Relaxed structures from a DFT study of Mn on C's site in SiC (F-43m)

They can include metastable forms and reference structures, such as a clean host or a free molecule. Learned potentials proposed many of the starting structures, and made any amorphous part.

A periodic cell (C35MnSi36, charge +3, atomic moments summing to 1.8 μB), relaxed in r2SCAN:
72
Lattice="0 -4.3567 8.7134 8.7134 0 4.3567 -4.3567 8.7134 0" pbc="T T T"
C -1.147 3.295 1.056
Mn 2.014 1.999 2.002
Si 2.206 -0.209 2.216
Si -0.194 2.239 2.207
Si -2.224 4.376 2.17
Si -0.01 6.523 2.166
C -1.109 5.445 3.248
C 1.068 7.632 3.247
C 1.044 -1.136 3.278
C -1.145 1.082 3.272
C 3.238 1.081 3.255
C 1.1 3.287 3.25
C 3.267 5.48 3.269
Si -0.027 0 4.342
Si 6.501 2.183 4.347
Si -0.048 4.375 4.349
Si 2.152 6.546 4.342
Si 4.346 -0.023 4.361
Si 4.342 4.372 4.351
Si -2.199 6.512 4.36
Si 2.154 2.214 4.467
C 3.241 -1.09 5.426
C 1.058 1.094 5.431
C 5.415 1.095 5.426
C -1.104 3.265 5.427
C 3.265 3.29 5.448
C -3.292 5.438 5.435
C 1.087 5.443 5.412
C 5.418 5.455 5.429
C 3.255 7.643 5.452
Si -0.028 -2.169 6.489
Si 2.162 0.016 6.503
Si 6.492 0.008 6.523
Si -0.027 2.186 6.531
Si 4.344 2.188 6.529
Si -2.197 4.357 6.501
Si 2.157 4.369 6.532
Si -0.007 6.541 6.497
Si 4.326 6.515 6.526
C 1.045 -1.065 7.562
C 5.417 -1.089 7.611
C -1.109 1.089 7.603
C 3.237 1.099 7.6
C -3.266 3.279 7.618
C 1.067 3.274 7.603
C 5.422 3.274 7.613
C -1.084 5.433 7.571
C 3.24 5.447 7.61
Si 2.196 -2.124 8.507
Si 6.525 -2.169 8.686
Si -0.024 0.007 8.69
Si 4.335 0.029 8.663
Si -2.195 2.155 8.693
Si 2.159 2.197 8.686
Si 6.49 2.191 8.709
Si -0.013 4.353 8.692
Si 4.331 4.36 8.697
C 5.443 -3.27 9.78
C 3.239 -1.077 9.796
C 7.594 -1.083 9.778
C 1.071 1.099 9.772
C 5.409 1.087 9.801
C -1.086 3.226 9.763
C 3.248 3.271 9.787
Si 4.46 -2.157 10.87
Si 6.524 0.011 10.869
Si 2.167 0.134 10.888
Si 4.336 2.191 10.865
Si 2.163 4.346 10.868
C 7.609 -3.243 11.971
C 5.436 -1.069 11.977
Si 4.25 4.277 12.965

A periodic cell (C35MnSi36, charge +1, atomic moments summing to 1.9 μB), relaxed in r2SCAN:
72
Lattice="0 -4.3567 8.7134 8.7134 0 4.3567 -4.3567 8.7134 0" pbc="T T T"
C -1.168 3.303 1.059
Mn 1.912 1.974 1.947
Si 2.224 -0.145 2.211
Si -0.22 2.243 2.226
Si -2.227 4.384 2.17
Si -0.005 6.515 2.168
C 1.061 -1.128 3.274
C -1.174 1.082 3.285
C 3.293 1.096 3.289
C 1.073 3.295 3.265
C -1.107 5.443 3.256
C 3.262 5.472 3.267
C 1.077 7.623 3.253
Si -0.025 0.005 4.334
Si 4.348 -0.003 4.345
Si 6.49 2.193 4.341
Si -0.022 4.367 4.347
Si 4.336 4.362 4.34
Si 2.165 6.545 4.341
Si 2.169 2.165 4.416
Si -2.194 6.52 4.358
C 3.252 -1.089 5.423
C 1.055 1.089 5.428
C 5.422 1.095 5.431
C -1.109 3.266 5.426
C 3.254 3.282 5.438
C -3.292 5.44 5.435
C 1.093 5.457 5.417
C 5.411 5.457 5.428
C 3.262 7.653 5.453
Si -0.023 -2.164 6.496
Si 2.166 0.014 6.498
Si 6.49 0.007 6.528
Si -0.026 2.18 6.522
Si 4.338 2.186 6.522
Si -2.19 4.358 6.502
Si 2.159 4.366 6.521
Si 0 6.545 6.493
Si 4.334 6.527 6.53
C -1.075 5.433 7.549
C 1.062 -1.07 7.562
C 5.419 -1.089 7.605
C -1.11 1.084 7.601
C 3.247 1.095 7.6
C -3.266 3.289 7.629
C 1.066 3.272 7.6
C 5.417 3.279 7.613
C 3.24 5.449 7.608
Si 2.225 -2.138 8.535
Si 6.513 -2.174 8.688
Si -0.02 -0.003 8.691
Si 4.339 0.013 8.691
Si -2.19 2.158 8.7
Si 2.159 2.188 8.684
Si 6.484 2.195 8.72
Si -0.026 4.356 8.696
Si 4.329 4.364 8.698
C 5.436 -3.277 9.777
C 3.282 -1.056 9.79
C 7.592 -1.085 9.777
C 1.069 1.095 9.768
C 5.41 1.102 9.807
C -1.083 3.216 9.775
C 3.247 3.272 9.789
Si 4.393 -2.192 10.864
Si 6.512 0.006 10.873
Si 2.172 0.092 10.858
Si 4.333 2.191 10.877
Si 2.16 4.349 10.873
C 7.611 -3.241 11.975
C 5.421 -1.081 11.96
Si 4.294 4.329 13.014

A periodic cell (C71MnSi72, charge +3, atomic moments summing to 3.4 μB), relaxed in r2SCAN:
144
Lattice="-8.7134 -6.535 6.535 -8.7134 -6.535 -6.535 8.7134 -6.535 6.535" pbc="T T T"
C -9.789 -7.608 -5.423
Si -6.435 -6.788 -4.245
C -5.448 -5.445 -3.268
C -7.651 -7.671 -3.236
Si -10.891 -8.713 -2.183
Si -4.333 -6.564 -2.152
Si -6.529 -8.757 -2.141
C -5.45 -11.982 -1.086
C -11.978 -9.807 -1.096
C -7.634 -9.817 -1.077
C -3.275 -9.804 -1.094
C -9.808 -7.629 -1.086
C -5.453 -7.627 -1.088
C -3.269 -5.442 -1.092
Si -8.718 -13.067 0.004
Si -10.878 -10.889 -0.011
Si -6.539 -10.899 0.009
Si -2.21 -10.892 -0.004
Si -8.717 -8.717 0.005
Si -4.362 -8.721 0.005
Si -6.536 -6.544 0.016
Si -2.177 -6.54 -0.001
Si -4.348 -4.357 0.011
Si -2.182 -2.183 -0.008
C -11.967 -11.991 1.078
C -7.629 -11.98 1.091
C -3.275 -11.982 1.09
C -9.805 -9.804 1.092
C -5.45 -9.806 1.088
C -1.135 -9.783 1.075
C -7.627 -7.63 1.09
C -3.279 -7.618 1.081
C 1.077 -7.611 1.079
C -5.447 -5.443 1.087
C -1.091 -5.445 1.079
C -3.26 -3.261 1.09
C 1.088 -3.273 1.09
Mn 1.948 -11.063 1.935
Si -10.877 -13.079 2.181
Si -6.539 -13.064 2.172
Si -2.216 -13.077 2.185
Si -12.964 -10.887 2.171
Si -8.714 -10.892 2.181
Si -4.368 -10.891 2.179
Si -10.88 -8.707 2.175
Si -6.536 -8.719 2.175
Si -2.218 -8.688 2.191
Si 2.18 -8.596 2.179
Si -8.712 -6.537 2.172
Si -4.361 -6.533 2.174
Si -0.013 -6.522 2.179
Si -2.172 -4.36 2.168
Si 2.174 -4.366 2.182
Si -0.009 -2.212 2.18
Si -0.248 -10.823 2.291
C -3.254 -5.451 3.247
C -11.981 -14.162 3.265
C -3.278 -14.167 3.269
C -7.631 -14.15 3.254
C -9.804 -11.982 3.27
C -5.45 -11.981 3.264
C -1.158 -12.007 3.317
C -11.967 -9.795 3.28
C -7.623 -9.8 3.271
C -3.278 -9.803 3.272
C 1.083 -9.788 3.287
C -9.797 -7.62 3.272
C -5.446 -7.631 3.259
C -1.096 -7.623 3.263
C 3.279 -7.611 3.283
C 1.084 -5.449 3.269
C -1.095 -3.274 3.267
C 3.265 -3.275 3.271
Si -6.528 -15.219 4.316
Si -8.717 -8.72 4.349
Si -6.529 -6.541 4.321
Si -4.321 -4.348 4.309
Si -10.888 -15.255 4.359
Si -8.713 -13.071 4.355
Si -4.364 -13.066 4.351
Si -0.014 -13.076 4.378
Si -10.877 -10.895 4.364
Si -6.537 -10.895 4.352
Si -2.228 -10.885 4.396
Si -4.365 -8.713 4.358
Si -0.034 -8.688 4.382
Si 4.363 -8.71 4.365
Si -2.181 -6.531 4.356
Si 2.17 -6.524 4.369
Si -0.005 -4.362 4.357
Si 4.353 -4.365 4.362
Si 2.17 -10.889 4.462
C -7.64 -16.312 5.396
C -9.803 -14.165 5.446
C -5.453 -14.157 5.44
C -7.625 -11.981 5.44
C -5.449 -9.809 5.442
C -1.097 -9.808 5.449
C -3.268 -7.627 5.444
C 1.086 -7.626 5.446
C 5.45 -7.62 5.45
C -5.399 -5.468 5.379
C -1.091 -5.449 5.443
C -9.789 -18.495 5.459
C -3.289 -11.989 5.462
C 1.076 -11.991 5.461
C -9.796 -9.797 5.451
C 3.277 -9.794 5.458
C -7.603 -7.608 5.459
Si -6.429 -17.353 6.29
Si -8.716 -15.246 6.532
Si -4.333 -15.222 6.501
Si -6.536 -13.057 6.524
Si -2.182 -13.07 6.536
Si -8.711 -10.899 6.531
Si -4.369 -10.897 6.542
Si -0.013 -10.889 6.55
Si -6.536 -8.746 6.527
Si -2.181 -8.712 6.539
Si 2.171 -8.705 6.547
Si -8.779 -6.6 6.469
Si -4.341 -6.539 6.524
Si 4.348 -6.535 6.536
C -5.423 -16.319 7.618
C -3.269 -14.162 7.628
C -5.451 -11.985 7.631
C -1.094 -11.987 7.625
C -3.264 -9.815 7.62
C 1.086 -9.803 7.622
C -5.423 -7.665 7.603
C -1.091 -7.627 7.622
C 3.265 -7.621 7.622
Si -4.348 -13.061 8.713
Si -2.175 -10.898 8.712
Si 2.177 -10.889 8.706
Si -4.327 -8.754 8.729
Si -0.002 -8.712 8.709
Si 4.353 -8.711 8.706
C -3.262 -11.979 9.809
C 1.089 -11.982 9.795
C -1.095 -9.803 9.796
C 3.269 -9.801 9.792
Si -2.182 -13.078 10.886
Si -0.004 -10.89 10.86

A periodic cell (C71MnSi72, charge +1, atomic moments summing to 1.9 μB), relaxed in r2SCAN:
144
Lattice="-8.7134 -6.535 6.535 -8.7134 -6.535 -6.535 8.7134 -6.535 6.535" pbc="T T T"
Si -6.427 -6.644 -4.082
C -9.801 -9.809 -3.26
C -7.639 -7.686 -3.189
C -5.386 -5.431 -3.189
Si -13.064 -10.882 -2.18
Si -10.888 -8.714 -2.178
Si -8.719 -6.544 -2.158
Si -6.526 -8.759 -2.132
Si -4.315 -6.545 -2.131
C -14.169 -11.977 -1.081
C -5.44 -11.984 -1.084
C -11.976 -9.8 -1.088
C -7.625 -9.826 -1.065
C -3.273 -9.798 -1.09
C -9.806 -7.628 -1.079
C -5.44 -7.633 -1.075
C -3.251 -5.444 -1.061
Si -13.041 -13.064 0.009
Si -10.886 -10.893 -0.001
Si -6.532 -10.905 0.011
Si -2.193 -10.883 -0.006
Si -8.715 -8.72 0.006
Si -4.352 -8.717 0.012
Si -6.538 -6.539 0.004
Si -2.169 -6.537 0.015
Si -4.367 -4.369 0.012
Si -0.005 -4.363 0.004
Si -2.223 -2.223 -0.005
Mn -15.73 -12.59 0.483
C -14.167 -14.153 1.097
C -5.443 -14.157 1.091
C -11.981 -11.976 1.094
C -7.627 -11.985 1.087
C -3.262 -11.984 1.09
C -9.805 -9.806 1.091
C -5.444 -9.807 1.095
C -1.048 -9.84 1.062
C -7.627 -7.628 1.092
C -3.251 -7.639 1.098
C 1.092 -7.62 1.086
C -5.45 -5.46 1.098
C -1.085 -5.448 1.101
C -3.285 -3.292 1.1
C 1.086 -3.274 1.097
C -1.161 -1.152 1.107
Si 0.118 -11.008 2.063
Si -13.066 -15.256 2.192
Si -10.891 -13.073 2.18
Si -6.533 -13.06 2.17
Si -2.191 -13.08 2.188
Si -13.063 -10.887 2.184
Si -8.717 -10.897 2.177
Si -4.352 -10.893 2.179
Si -10.893 -8.715 2.174
Si -6.537 -8.718 2.177
Si -2.146 -8.742 2.172
Si 2.186 -8.693 2.185
Si -4.35 -6.546 2.182
Si 0.007 -6.537 2.184
Si -2.179 -4.364 2.189
Si 2.18 -4.368 2.182
Si -0.003 -2.192 2.186
C -7.627 -14.137 3.248
C -1.048 -12.009 3.231
C 1.12 -9.841 3.228
C -11.978 -14.162 3.273
C -3.273 -14.163 3.273
C -9.809 -11.98 3.266
C -5.445 -11.975 3.266
C -11.98 -9.802 3.271
C -7.63 -9.8 3.27
C -3.252 -9.81 3.261
C -9.806 -7.625 3.261
C -5.445 -7.631 3.272
C -1.077 -7.639 3.263
C 3.272 -7.616 3.271
C -3.269 -5.455 3.277
C 1.094 -5.451 3.275
C 3.267 -3.276 3.271
Si -6.527 -15.203 4.314
Si -2.146 -10.9 4.329
Si 0.016 -8.741 4.332
Si -6.542 -6.532 4.328
Si -10.888 -15.251 4.358
Si -8.718 -13.065 4.352
Si -4.351 -13.059 4.352
Si -10.893 -10.895 4.36
Si -6.538 -10.891 4.354
Si 2.185 -10.884 4.376
Si -8.728 -8.717 4.352
Si -4.347 -8.72 4.352
Si 4.349 -8.716 4.357
Si -2.171 -6.547 4.354
Si 2.183 -6.538 4.365
Si 0.002 -4.367 4.364
Si 4.357 -4.361 4.358
C -7.639 -16.262 5.386
C -9.808 -14.151 5.444
C -5.44 -14.145 5.437
C -7.63 -11.977 5.442
C -3.251 -11.974 5.431
C 1.091 -11.982 5.448
C -9.805 -9.806 5.448
C -5.446 -9.798 5.442
C -1.078 -9.809 5.434
C -3.27 -7.627 5.446
C 1.092 -7.64 5.437
C 5.441 -7.631 5.44
C -1.091 -5.455 5.446
C 3.27 -9.801 5.457
C -7.631 -7.619 5.455
Si -6.427 -17.155 6.428
Si 8.442 -6.644 6.428
Si -8.719 -15.229 6.527
Si -4.317 -15.203 6.524
Si -6.539 -13.064 6.527
Si -2.17 -13.057 6.532
Si -4.351 -10.892 6.525
Si 0.007 -10.888 6.535
Si -6.543 -8.746 6.545
Si -2.171 -8.718 6.527
Si 2.181 -8.712 6.54
Si 0.003 -6.545 6.529
Si 4.359 -6.538 6.537
C -5.387 -16.261 7.64
C -3.25 -14.136 7.624
C -5.448 -11.979 7.611
C -1.085 -11.972 7.622
C -3.271 -9.797 7.618
C 1.092 -9.8 7.627
C -1.093 -7.626 7.62
Si -4.365 -13.064 8.702
Si -0.005 -13.069 8.707
Si -2.18 -10.887 8.708
Si 2.177 -10.891 8.713
Si -0.001 -8.708 8.709
Si 4.355 -8.715 8.713
C -3.285 -11.976 9.781
C 1.083 -11.981 9.804
C -1.089 -9.802 9.799
C 3.268 -9.802 9.802
Si -2.22 -13.079 10.849
Si -0.004 -10.888 10.883
C -1.164 -11.966 11.922

A periodic cell (C71MnSi72, atomic moments summing to 1.1 μB), relaxed in r2SCAN:
144
Lattice="-8.7134 -6.535 6.535 -8.7134 -6.535 -6.535 8.7134 -6.535 6.535" pbc="T T T"
Si -8.708 -8.703 -4.359
Si -6.409 -6.586 -4.095
C -9.796 -9.797 -3.267
C -5.446 -9.804 -3.264
C -7.62 -7.669 -3.196
C -5.359 -5.426 -3.156
Si -13.072 -10.89 -2.173
Si -10.887 -8.711 -2.179
Si -8.711 -6.544 -2.164
Si -6.525 -8.745 -2.137
Si -4.305 -6.544 -2.12
C -5.444 -11.981 -1.086
C -11.977 -9.8 -1.092
C -7.624 -9.821 -1.068
C -3.278 -9.793 -1.092
C -9.803 -7.626 -1.081
C -5.436 -7.631 -1.07
C -3.237 -5.444 -1.053
Si -13.047 -13.059 0.007
Si -10.889 -10.893 -0.004
Si -6.533 -10.9 0.01
Si -2.199 -10.883 -0.013
Si -8.714 -8.717 0.006
Si -4.351 -8.717 0.014
Si -6.534 -6.54 0.008
Si -2.161 -6.538 0.02
Si -4.359 -4.367 0.011
Si -0.004 -4.359 0.002
Si -2.215 -2.21 -0.007
Mn -15.717 -12.7 0.474
C -14.153 -14.161 1.097
C -5.444 -14.155 1.092
C -11.979 -11.977 1.094
C -7.626 -11.986 1.086
C -3.268 -11.982 1.088
C -1.041 -9.853 1.059
C -9.805 -9.806 1.088
C -5.444 -9.806 1.096
C -7.626 -7.626 1.095
C -3.245 -7.642 1.098
C 1.093 -7.622 1.086
C -5.445 -5.457 1.098
C -1.079 -5.446 1.103
C -3.281 -3.284 1.097
C 1.085 -3.271 1.095
C -1.155 -1.132 1.087
Si 0.154 -11.052 2.027
Si -13.067 -15.247 2.187
Si -10.889 -13.072 2.178
Si -6.534 -13.061 2.173
Si -2.187 -13.078 2.18
Si -13.072 -10.89 2.179
Si -8.716 -10.894 2.176
Si -4.352 -10.893 2.179
Si -2.137 -8.751 2.168
Si -10.894 -8.714 2.173
Si -6.536 -8.717 2.181
Si 2.19 -8.704 2.177
Si -4.345 -6.547 2.183
Si 0.012 -6.538 2.182
Si -2.176 -4.358 2.186
Si 2.181 -4.359 2.18
C -7.625 -14.141 3.249
C -1.04 -12.013 3.223
C 1.124 -9.853 3.222
C -5.445 -16.335 3.268
C -11.972 -14.16 3.275
C -3.271 -14.16 3.271
C -9.805 -11.981 3.265
C -5.445 -11.976 3.267
C -11.98 -9.801 3.267
C -7.631 -9.8 3.27
C -3.248 -9.813 3.26
C -9.812 -7.623 3.261
C -5.443 -7.63 3.27
C -1.072 -7.641 3.259
C 3.268 -7.618 3.267
C -3.264 -5.451 3.273
C 1.096 -5.446 3.272
Si -6.53 -15.214 4.33
Si -2.139 -10.904 4.323
Si -4.345 -8.718 4.35
Si 0.021 -8.75 4.323
Si -6.544 -6.523 4.337
Si -8.715 -17.423 4.362
Si -10.886 -15.249 4.359
Si -8.715 -13.067 4.353
Si -4.351 -13.062 4.354
Si -10.89 -10.893 4.358
Si -6.538 -10.889 4.353
Si 2.194 -10.885 4.38
Si -8.725 -8.709 4.358
Si 4.35 -8.717 4.353
Si -2.17 -6.548 4.35
Si 2.182 -6.537 4.359
Si 0.003 -4.358 4.359
Si 4.354 -4.358 4.354
C -7.629 -16.269 5.4
C -9.803 -14.152 5.446
C -5.439 -14.146 5.437
C -7.628 -11.977 5.442
C -3.247 -11.976 5.43
C -9.806 -9.805 5.447
C -5.44 -9.801 5.439
C -1.073 -9.812 5.431
C -7.633 -7.623 5.443
C -3.263 -7.629 5.443
C 1.094 -7.64 5.432
C 5.433 -7.631 5.438
C -5.442 -5.455 5.442
C -1.088 -5.452 5.44
C 1.096 -11.984 5.453
C 3.272 -9.797 5.461
Si 8.457 -6.579 6.412
Si -6.489 -17.256 6.484
Si -8.712 -15.238 6.524
Si -4.33 -15.216 6.526
Si -6.537 -13.067 6.527
Si -2.168 -13.06 6.534
Si -4.345 -10.89 6.525
Si 0.009 -10.89 6.535
Si -6.541 -8.747 6.542
Si -2.17 -8.72 6.523
Si 2.183 -8.71 6.539
Si 0.002 -6.544 6.524
Si 4.356 -6.536 6.534
C -5.401 -16.274 7.627
C -3.253 -14.141 7.62
C -5.45 -11.975 7.608
C -1.083 -11.972 7.623
C -3.266 -9.797 7.619
C 1.095 -9.8 7.626
C -1.089 -7.627 7.616
Si -4.369 -13.066 8.694
Si -0.005 -13.068 8.712
Si -2.179 -10.886 8.709
Si 2.18 -10.891 8.716
Si 0 -8.71 8.71
Si 4.356 -8.714 8.715
C -3.297 -11.975 9.77
C 1.082 -11.976 9.804
C -1.088 -9.8 9.8
Si -2.235 -13.075 10.842
C -1.202 -11.958 11.898

A periodic cell (C71MnSi72, charge +2, atomic moments summing to 2.6 μB), relaxed in r2SCAN:
144
Lattice="-8.7134 -6.535 6.535 -8.7134 -6.535 -6.535 8.7134 -6.535 6.535" pbc="T T T"
Si -6.465 -6.603 -4.134
C -9.803 -9.803 -3.262
C -5.45 -9.803 -3.262
C -7.64 -7.659 -3.209
C -5.41 -5.427 -3.209
Si -13.055 -10.869 -2.19
Si -8.712 -10.894 -2.172
Si -4.36 -10.893 -2.175
Si -10.889 -8.709 -2.178
Si -6.529 -8.741 -2.14
Si -8.716 -6.543 -2.149
Si -4.33 -6.541 -2.141
C -5.445 -11.978 -1.084
C -11.978 -9.796 -1.086
C -7.628 -9.813 -1.072
C -3.274 -9.793 -1.09
C -9.809 -7.624 -1.08
C -5.445 -7.624 -1.077
C -3.26 -5.44 -1.071
Si -4.363 -13.069 0.002
Si -10.883 -10.885 -0.002
Si -6.537 -10.897 0.008
Si -2.206 -10.885 -0.008
Si -8.716 -8.715 0.007
Si -4.358 -8.713 0.007
Si -6.537 -6.535 0.009
Si -2.175 -6.53 0.007
Si -4.364 -4.359 0.009
Si -0.011 -4.364 0.002
Si -2.214 -2.205 -0.006
Mn -15.493 -12.824 0.246
C -5.446 -14.153 1.093
C -11.976 -11.971 1.095
C -7.627 -11.98 1.09
C -3.269 -11.979 1.091
C -9.806 -9.801 1.091
C -5.446 -9.803 1.092
C -1.066 -9.822 1.066
C -7.629 -7.622 1.092
C -3.258 -7.63 1.091
C 1.088 -7.617 1.09
C -5.45 -5.448 1.096
C -1.091 -5.446 1.097
C -3.28 -3.277 1.097
C 1.081 -3.277 1.099
C -1.144 -1.125 1.107
Si -13.057 -15.262 2.201
Si -8.714 -15.241 2.177
Si -4.36 -15.244 2.178
Si -10.885 -13.069 2.183
Si -6.537 -13.061 2.174
Si -2.203 -13.077 2.183
Si -13.064 -10.884 2.185
Si -8.718 -10.893 2.177
Si -4.361 -10.891 2.177
Si -0.029 -10.86 2.209
Si -10.896 -8.712 2.175
Si -6.542 -8.72 2.17
Si -2.172 -8.716 2.179
Si 2.187 -8.682 2.183
Si -4.349 -6.534 2.172
Si 0.003 -6.529 2.182
Si -2.179 -4.355 2.183
Si 2.178 -4.366 2.189
Si -0.005 -2.186 2.187
C -1.065 -12.004 3.246
C 1.115 -9.823 3.246
C -9.804 -16.333 3.267
C -5.449 -16.333 3.268
C -11.98 -14.155 3.271
C -3.274 -14.158 3.275
C -7.629 -14.141 3.257
C -9.807 -11.977 3.269
C -5.447 -11.976 3.266
C -11.983 -9.799 3.271
C -7.628 -9.799 3.269
C -3.257 -9.807 3.262
C -9.809 -7.62 3.265
C -5.436 -7.636 3.255
C -1.081 -7.633 3.263
C 3.267 -7.614 3.274
C -3.268 -5.449 3.273
C 1.089 -5.447 3.274
Si -6.529 -15.209 4.328
Si -6.542 -10.898 4.349
Si -8.737 -8.725 4.342
Si -4.35 -8.72 4.349
Si -6.535 -6.537 4.269
Si -8.719 -17.418 4.35
Si -10.889 -15.246 4.359
Si -8.717 -13.062 4.355
Si -4.358 -13.062 4.354
Si -10.896 -10.893 4.358
Si -2.171 -10.89 4.352
Si 2.187 -10.884 4.387
Si 0.005 -8.715 4.355
Si 4.35 -8.711 4.358
Si -2.166 -6.535 4.351
Si 2.179 -6.53 4.365
C -7.639 -16.278 5.409
C -9.808 -14.15 5.447
C -5.445 -14.145 5.444
C -7.629 -11.976 5.446
C -3.258 -11.977 5.438
C -9.807 -9.802 5.449
C -5.438 -9.811 5.434
C -1.081 -9.807 5.437
C -7.624 -7.634 5.436
C -3.255 -7.635 5.435
C 1.092 -7.63 5.442
C 5.437 -7.624 5.445
C -5.436 -5.447 5.434
C -1.091 -5.449 5.447
C 1.089 -11.978 5.451
C 3.267 -9.794 5.457
Si -6.466 -17.204 6.466
Si -8.715 -15.219 6.527
Si -4.331 -15.211 6.527
Si -6.538 -13.06 6.533
Si -2.176 -13.062 6.537
Si -4.351 -10.896 6.533
Si 0.003 -10.887 6.54
Si -6.536 -8.801 6.535
Si -2.167 -8.72 6.535
Si 2.179 -8.707 6.543
Si 8.492 -6.602 6.467
Si -4.269 -6.536 6.533
Si 0.002 -6.536 6.535
C -5.411 -16.279 7.641
C -3.26 -14.142 7.628
C -5.448 -11.976 7.619
C -1.091 -11.972 7.622
C -3.27 -9.798 7.62
C 1.088 -9.797 7.626
C -5.435 -7.635 7.623
C -1.092 -7.623 7.622
Si -4.363 -13.062 8.71
Si -0.011 -13.068 8.705
Si -2.18 -10.888 8.713
Si 2.176 -10.883 8.709
C -3.28 -11.973 9.792
C 1.079 -11.974 9.797
Si -2.214 -13.075 10.865
C -1.146 -11.962 11.946

A periodic cell (C35MnSi36, charge +3, net moment 4 μB), relaxed in HSE06:
72
Lattice="0 -4.3567 8.7134 8.7134 0 4.3567 -4.3567 8.7134 0" pbc="T T T"
C -1.16 3.301 1.061
Mn 1.895 2.001 1.911
Si -2.235 4.389 2.174
Si 0.011 6.512 2.173
Si 2.293 -0.281 2.295
Si -0.286 2.268 2.283
C 3.239 1.088 3.24
C 1.076 7.633 3.249
C 1.04 -1.127 3.28
C -1.184 1.071 3.3
C 1.063 3.289 3.26
C -1.112 5.453 3.252
C 3.265 5.473 3.267
Si 6.497 2.184 4.343
Si 4.339 4.362 4.345
Si 2.163 6.548 4.34
Si -0.037 0.006 4.354
Si 4.356 -0.014 4.357
Si 2.151 2.195 4.434
Si -0.04 4.377 4.358
Si -2.194 6.506 4.378
C 3.248 -1.083 5.425
C 1.051 1.097 5.428
C 5.416 1.098 5.427
C -1.113 3.263 5.429
C 3.258 3.278 5.436
C -3.296 5.438 5.438
C 1.097 5.451 5.406
C 5.411 5.46 5.427
C 3.262 7.658 5.448
Si -0.028 -2.172 6.496
Si 2.166 0.031 6.496
Si 6.485 0.003 6.523
Si -0.029 2.186 6.53
Si 4.339 2.189 6.527
Si -2.194 4.353 6.5
Si 2.16 4.363 6.521
Si 0.019 6.543 6.48
Si 4.32 6.521 6.519
C -1.056 5.423 7.542
C 1.052 -1.062 7.561
C 5.419 -1.091 7.605
C -1.111 1.084 7.606
C 3.245 1.098 7.603
C -3.266 3.292 7.631
C 1.071 3.271 7.602
C 5.42 3.276 7.613
C 3.242 5.448 7.603
Si 2.28 -2.094 8.434
Si 6.524 -2.172 8.682
Si -0.022 0.004 8.695
Si 4.347 0.025 8.674
Si -2.199 2.154 8.691
Si 2.166 2.197 8.686
Si 6.469 2.192 8.734
Si 0.004 4.359 8.687
Si 4.328 4.362 8.695
C 5.447 -3.272 9.778
C 3.259 -1.079 9.777
C 7.594 -1.088 9.781
C 1.072 1.098 9.768
C 5.404 1.091 9.814
C -1.078 3.228 9.759
C 3.252 3.272 9.791
Si 4.433 -2.173 10.863
Si 6.518 0.004 10.875
Si 2.169 0.117 10.876
Si 4.337 2.192 10.875
Si 2.171 4.352 10.871
C 7.619 -3.245 11.983
C 5.428 -1.082 11.97
Si 4.281 4.308 12.996

A periodic cell (C35MnSi36, charge +2, net moment 3 μB), relaxed in HSE06:
72
Lattice="0 -4.3567 8.7134 8.7134 0 4.3567 -4.3567 8.7134 0" pbc="T T T"
C -1.075 3.257 1.078
Si -0.04 2.223 2.221
Si -2.185 4.355 2.197
Si 2.175 4.398 2.188
Si -0.006 6.54 2.207
Si 2.24 -0.054 2.42
C 1.106 3.262 3.248
C 1.062 -1.116 3.337
C -1.069 1.08 3.257
C 3.297 1.123 3.337
C -1.1 5.446 3.279
C 3.253 5.467 3.286
C 1.072 7.636 3.281
Si 4.111 8.654 4.296
Si -0.011 0.007 4.395
Si 4.373 0.011 4.402
Si -2.183 2.187 4.357
Si 2.18 2.205 4.387
Si 6.497 2.198 4.362
Si -0.006 4.356 4.355
Si 4.337 4.367 4.368
Si -2.182 6.521 4.395
Si 2.134 6.521 4.368
C 1.078 1.118 5.446
C -1.088 3.264 5.436
C 3.258 -1.08 5.461
C 5.447 1.106 5.474
C 3.26 3.288 5.462
C -3.29 5.445 5.461
C 1.065 5.441 5.457
C 5.434 5.441 5.467
C 3.198 7.597 5.479
Si -0.015 -2.165 6.545
Si 4.357 -2.153 6.541
Si 2.178 0.048 6.521
Si -0.007 2.19 6.544
Si 4.348 2.197 6.547
Si -2.188 4.354 6.465
Si 2.175 4.372 6.542
Si 6.508 0.007 6.558
Si 4.344 6.54 6.552
C 5.431 -1.077 7.646
C 1.063 -1.019 7.595
C -1.099 1.095 7.626
C 3.261 1.109 7.632
C -3.285 3.268 7.633
C 1.088 3.272 7.625
C 5.444 3.274 7.634
C -1.099 5.457 7.622
C 3.254 5.458 7.636
Si 6.531 -2.159 8.723
Si 2.239 -1.942 8.653
Si -0.006 0.032 8.719
Si 4.371 0.048 8.719
Si -2.192 2.106 8.726
Si 2.174 2.189 8.721
Si 0.065 4.367 8.714
Si 4.339 4.364 8.715
Mn -2.44 4.607 8.969
C 5.427 -3.244 9.804
C 7.608 -1.077 9.82
C 3.292 -1.014 9.829
C 1.073 1.112 9.814
C 5.449 1.122 9.818
C -1.095 3.271 9.816
C 3.251 3.284 9.811
Si 4.346 -2.157 10.903
Si 6.518 0.01 10.898
Si 4.327 2.185 10.889
Si 2.137 4.364 10.88
C 7.549 -3.235 11.956
C 5.426 -1.067 11.991
